Relaxed structures: Sc2Pt2Ga3Al

One point defect at a time was put into Sc2Pt2Ga3Al: Sc vacancy (next to 3 Al, 7 Ga and 3 Pt); Sc-on-Pt antisite (next to 1 Al, 5 Ga and 3 Sc). The perfect cell has 32 atoms. Its lattice was held, and the atoms relaxed.

Sc2Pt2Ga3Al (Cm), relaxed in PBEsol:
{"group": "Cm", "cell": {"a": 9.715, "b": 4.191, "c": 6.555, "beta": 90.32}, "sites": [["Al", "2a", 0.2171, 0.5, 0.1987], ["Ga", "2a", 0.2073, 0.5, 0.7974], ["Ga", "2a", 0.4508, 0, 0.7018], ["Ga", "2a", 0.4528, 0, 0.2978], ["Pt", "2a", 0.2825, 0, 0.0003], ["Pt", "2a", 0.3743, 0.5, 0.502], ["Sc", "2a", 0.1619, 0, 0.5053], ["Sc", "2a", 0.4988, 0.5, 0.9991]]}

A neutral Sc vacancy (next to 3 Al, 7 Ga and 3 Pt) in Sc2Pt2Ga3Al (Cm), 32-atom cell, relaxed in r2SCAN:
31
Lattice="-0.0333 4.2032 6.6087 -0.0333 -4.2032 6.6087 9.7606 0 -0.003" pbc="T T T"
Ga 2.759 0 1.32
Ga 5.33 0 2.003
Sc 8.21 0 3.342
Pt 1.254 0 3.37
Ga 0.432 -2.208 4.668
Ga 5.374 0 4.652
Ga 0.432 2.208 4.668
Al 7.609 -2.139 5.308
Al 2.798 0 5.315
Al 7.609 2.139 5.308
Pt 2.113 -2.083 6.595
Sc 4.868 -2.076 6.619
Sc 0.033 0 6.602
Pt 7.037 0 6.608
Pt 2.113 2.083 6.595
Sc 4.868 2.076 6.619
Ga 7.687 -2.156 7.935
Ga 2.881 0 7.931
Ga 7.687 2.156 7.935
Ga 0.436 -2.226 8.524
Ga 0.436 2.226 8.524
Ga 5.378 0 8.579
Pt 1.184 0 9.792
Sc 8.157 0 9.806
Sc 3.235 -2.086 9.895
Pt 6.048 -2.102 9.907
Sc 3.235 2.086 9.895
Pt 6.048 2.102 9.907
Ga 5.24 0 11.228
Al 2.479 0 11.927
Pt 6.857 0 13.208

A neutral Sc vacancy (next to 3 Al, 7 Ga and 3 Pt) in Sc2Pt2Ga3Al (Cm), 32-atom cell, relaxed in PBEsol:
31
Lattice="-0.034 4.1908 6.5548 -0.034 -4.1908 6.5548 9.715 0 -0.0043" pbc="T T T"
Ga 2.753 0 1.315
Ga 5.295 0 1.981
Sc 8.158 0 3.306
Pt 1.234 0 3.353
Ga 0.426 -2.21 4.633
Ga 5.35 0 4.62
Ga 0.426 2.21 4.633
Al 7.585 -2.131 5.258
Al 2.806 0 5.266
Al 7.585 2.131 5.258
Pt 2.106 -2.076 6.544
Sc 0.046 0 6.546
Pt 2.106 2.076 6.544
Sc 4.853 -2.071 6.564
Pt 7.014 0 6.557
Sc 4.853 2.071 6.564
Ga 7.646 -2.144 7.881
Ga 2.877 0 7.867
Ga 7.646 2.144 7.881
Ga 0.421 -2.227 8.449
Ga 0.421 2.227 8.449
Ga 5.347 0 8.503
Pt 1.17 0 9.701
Sc 8.109 0 9.725
Sc 3.206 -2.082 9.805
Pt 6.001 -2.094 9.829
Sc 3.206 2.082 9.805
Pt 6.001 2.094 9.829
Ga 5.203 0 11.146
Al 2.5 0 11.82
Pt 6.84 0 13.105

A neutral Sc-on-Pt antisite (next to 1 Al, 5 Ga and 3 Sc) in Sc2Pt2Ga3Al (Cm), 32-atom cell, relaxed in r2SCAN:
32
Lattice="-0.0333 4.2032 6.6087 -0.0333 -4.2032 6.6087 9.7606 0 -0.003" pbc="T T T"
Ga 3.162 0.005 1.249
Ga 5.49 0.005 1.984
Sc 1.192 0.005 3.001
Sc 3.323 -2.09 3.308
Pt 6.085 -2.097 3.323
Sc 8.117 0.005 3.324
Sc 3.323 2.1 3.308
Pt 6.085 2.107 3.323
Ga 5.262 0.005 4.638
Ga 0.417 -2.096 4.667
Ga 0.417 2.106 4.667
Al 7.598 -2.114 5.311
Al 7.598 2.124 5.311
Al 2.725 0.005 5.418
Sc 9.646 0.005 6.523
Pt 7.007 -4.198 6.604
Sc 9.715 -4.198 6.609
Sc 4.852 -2.1 6.61
Pt 6.905 0.005 6.561
Sc 4.852 2.11 6.61
Pt 2.052 -2.132 6.725
Pt 2.052 2.142 6.725
Ga 7.605 -2.06 7.948
Ga 7.605 2.07 7.948
Ga 2.805 0.005 8.012
Ga 0.265 -1.913 8.563
Ga 5.317 0.005 8.587
Ga 0.265 1.923 8.563
Sc 8.117 0.005 9.885
Pt 1.2 0.005 9.992
Ga 5.291 0.005 11.258
Al 2.709 0.005 11.948

A neutral Sc-on-Pt antisite (next to 1 Al, 5 Ga and 3 Sc) in Sc2Pt2Ga3Al (Cm), 32-atom cell, relaxed in PBEsol:
32
Lattice="-0.034 4.1908 6.5548 -0.034 -4.1908 6.5548 9.715 0 -0.0043" pbc="T T T"
Ga 3.166 0.005 1.239
Ga 5.475 0.005 1.967
Sc 1.188 0.005 2.94
Sc 3.295 -2.08 3.274
Pt 6.045 -2.091 3.303
Sc 8.085 0.005 3.299
Sc 3.295 2.09 3.274
Pt 6.045 2.101 3.303
Ga 0.431 -2.066 4.629
Ga 5.225 0.005 4.607
Ga 0.431 2.076 4.629
Al 7.587 -2.101 5.262
Al 7.587 2.111 5.262
Al 2.697 0.005 5.36
Pt 6.877 0.005 6.517
Sc 9.604 0.005 6.48
Sc 4.835 -2.09 6.553
Sc 4.835 2.1 6.553
Pt 2.046 -2.132 6.684
Pt 2.046 2.142 6.684
Ga 7.568 -2.063 7.889
Ga 7.568 2.073 7.889
Ga 2.78 0.005 7.955
Ga 0.256 -1.905 8.495
Ga 5.274 0.005 8.515
Ga 0.256 1.914 8.495
Sc 8.058 0.005 9.797
Pt 1.166 0.005 9.919
Ga 5.254 0.005 11.171
Al 2.702 0.005 11.841
Pt 6.945 0.005 13.097
Sc 9.641 0.005 13.089
